Relaxed structures: ZrSnSe4

The amount of Ga in a sheet of ZrSnSe4 was varied, by putting it in place of one Sn atom in cells of 36 and 24 atoms. In each cell the atoms and the in-plane lattice relaxed.

Ga substituting for Sn in a sheet of ZrSnSe4, 16.7% Ga, relaxed in r2SCAN (VASP) (doubtful: the result may have an error that comes from the set-up or the analysis):
36
Lattice="-6.7219 11.3006 0 -6.7219 -11.3006 0 0 0 16.193" pbc="T T F"
Se -7.452 1.882 6.274
Se -7.798 -9.418 6.535
Se -7.773 -5.655 6.516
Se -4.453 -3.808 6.531
Se -11.175 -3.728 6.531
Se -7.822 -1.914 6.468
Se -4.417 -0.057 6.502
Se -4.417 3.822 6.502
Se -7.822 5.678 6.468
Se -7.773 9.42 6.516
Se -11.145 0.15 6.638
Se -11.145 3.614 6.638
Zr -6.769 0.052 7.961
Zr -6.769 3.713 7.961
Zr -6.681 -7.514 8.095
Sn -10.066 -5.646 8.111
Zr -6.709 -3.737 8.088
Sn -3.344 -1.89 8.111
Sn -10.093 -1.834 8.097
Zr -13.403 -0.021 8.095
Sn -3.377 1.882 8.077
Sn -10.093 5.599 8.097
Zr -6.709 7.502 8.088
Ga -10.434 1.882 8.431
Se -5.64 -1.83 9.625
Se -8.989 0.1 9.559
Se -5.679 1.882 9.629
Se -8.989 3.665 9.559
Se -5.64 5.595 9.625
Se -5.675 -5.63 9.709
Se -8.981 -3.735 9.657
Se -2.25 0.021 9.663
Se -2.25 3.744 9.663
Se -8.981 7.5 9.657
Se -5.675 9.395 9.709
Se -5.747 -9.418 9.815

Ga substituting for Sn in a sheet of ZrSnSe4, 16.7% Ga, relaxed in PBEsol (GPAW) (doubtful: the result may have an error that comes from the set-up or the analysis):
36
Lattice="-6.6465 11.1037 0 -6.6465 -11.1037 0 0 0 16.193" pbc="T T F"
Se -7.199 1.85 6.277
Se -7.75 -9.254 6.521
Se -7.641 -5.563 6.463
Se -4.439 -3.689 6.495
Se -7.767 -1.854 6.48
Se -4.429 -0.095 6.492
Se -4.429 3.794 6.492
Se -7.767 5.553 6.48
Se -4.439 7.388 6.495
Se -7.641 9.262 6.463
Se -11.03 0.208 6.621
Se -11.03 3.491 6.621
Sn -3.355 -5.592 8.048
Sn -10.002 -1.812 8.048
Zr -6.681 0.038 8.048
Sn -3.363 1.85 8.033
Zr -6.681 3.661 8.048
Zr -6.599 -7.386 8.086
Sn -9.914 -5.552 8.118
Zr -6.637 -3.685 8.063
Sn -3.267 -1.853 8.118
Zr -13.246 -0.019 8.086
Zr -6.637 7.384 8.063
Ga -10.293 1.85 8.465
Se -5.543 -1.819 9.635
Se -8.89 0.058 9.589
Se -8.89 3.641 9.589
Se -5.543 5.518 9.635
Se -5.676 -5.528 9.727
Se -8.861 -3.64 9.656
Se -2.193 0.064 9.662
Se -5.651 1.85 9.708
Se -2.193 3.635 9.662
Se -8.861 7.34 9.656
Se -5.676 9.227 9.727
Se -5.691 -9.254 9.826

Ga substituting for Sn in a sheet of ZrSnSe4, 25% Ga, relaxed in r2SCAN (VASP) (doubtful: the result may have an error that comes from the set-up or the analysis):
24
Lattice="-6.7238 7.4966 0 -6.7238 -7.4966 0 0 0 16.193" pbc="T T F"
Se -7.47 1.879 6.322
Se -7.819 -5.618 6.526
Se -7.815 -1.888 6.496
Se -4.444 -0.062 6.538
Se -4.444 3.82 6.538
Se -7.815 5.646 6.496
Se -4.422 -3.895 6.653
Se -11.146 0.157 6.653
Zr -6.788 0.051 8.02
Zr -6.788 3.707 8.02
Zr -6.689 -3.713 8.08
Zr -13.413 -0.026 8.08
Sn -3.371 1.879 8.091
Sn -3.382 -1.901 8.153
Sn -10.106 -1.837 8.153
Ga -10.463 1.879 8.444
Se -9.015 0.113 9.6
Se -9.015 3.645 9.6
Se -8.972 -3.751 9.674
Se -5.683 -1.822 9.687
Se -2.249 0.012 9.674
Se -5.662 1.879 9.667
Se -5.683 5.58 9.687
Se -5.784 -5.618 9.82

Ga substituting for Sn in a sheet of ZrSnSe4, 25% Ga, relaxed in PBEsol (GPAW) (doubtful: the result may have an error that comes from the set-up or the analysis):
24
Lattice="-6.6326 7.3872 0 -6.6326 -7.3872 0 0 0 16.193" pbc="T T F"
Se -7.296 1.852 6.306
Se -7.709 -5.536 6.493
Se -7.71 -1.853 6.485
Se -4.431 -0.085 6.52
Se -4.431 3.788 6.52
Se -7.71 5.556 6.485
Se -4.351 -3.863 6.643
Se -10.984 0.179 6.643
Sn -3.33 1.852 8.037
Zr -6.587 -3.657 8.061
Zr -13.22 -0.027 8.061
Zr -6.704 0.044 8.054
Zr -6.704 3.659 8.054
Sn -3.328 -1.865 8.158
Sn -9.96 -1.819 8.158
Ga -10.325 1.852 8.47
Se -8.882 0.103 9.636
Se -8.882 3.601 9.636
Se -8.829 -3.731 9.666
Se -5.622 -1.8 9.702
Se -2.196 0.047 9.666
Se -5.597 1.852 9.686
Se -5.622 5.504 9.702
Se -5.745 -5.536 9.831
